Ag4Zn2Sn2SOTe6 (Cm)

Ag4Zn2Sn2SOTe6 was built from Ag2HgSnSTe3 (Cm) by replacing 50% of the S by O in an ordered pattern, then replacing Hg by Zn.

How was it computed?
Structure relaxed by r2SCAN in the program VASP. Relaxed separately: PBEsol (VASP) and the machine-learned potential MACE-MPA-0.

Computing times, on virtual CPUs of a shared AMD EPYC server
Method | k-points | One run
r2SCAN (VASP) | 5×5×4 | 11 min on 16 CPUs
PBEsol (VASP) | 5×5×4 | 3.4 min on 12 CPUs
MACE-MPA-0 | n/a | under 1 s on 1 CPU
One run is the wall time to compute the 16-atom cell from scratch, at fixed geometry with those k-points, plus any analysis of its bands, orbitals and charges, which differs between methods.

An atom moved by 0.9 Å as the cell relaxed, so its bonds may not be those that it was built with. The formation energy's elemental references include the S8 molecule.

What does the calculation predict?
Property | Method and value
Formation energy (eV/atom) | r2SCAN gives −0.328, PBEsol gives −0.226, MACE-MPA-0 gives −0.332
Volume per atom (Å³) | r2SCAN gives 28.14, PBEsol gives 27.29, MACE-MPA-0 gives 28.89
Bulk modulus (GPa) | MACE-MPA-0 gives 39

It has no band gap in r2SCAN.

What is known of its stability?
At 0 K, MACE-MPA-0 finds no imaginary vibration at the zone centre.

Where are the atoms?
data_Ag4Zn2Sn2SOTe6
_symmetry_space_group_name_H-M 'Cm'
_symmetry_Int_Tables_number 8
_cell_length_a 12.586
_cell_length_b 8.592
_cell_length_c 8.328
_cell_angle_alpha 90
_cell_angle_beta 90.28
_cell_angle_gamma 90
loop_
_atom_site_label
_atom_site_fract_x
_atom_site_fract_y
_atom_site_fract_z
O1 0.1487 0 0.001
S1 0.6204 0 0.4878
Ag1 0.4944 0.228 0.494
Ag2 0.0118 0.1898 0.9906
Sn1 0.2323 0 0.2127
Sn2 0.7317 0 0.7322
Te1 0.1117 0 0.5027
Te2 0.5979 0 0.9974
Te3 0.3595 0.2399 0.7534
Te4 0.3602 0.2647 0.2362
Zn1 0.2254 0 0.7935
Zn2 0.7258 0 0.2565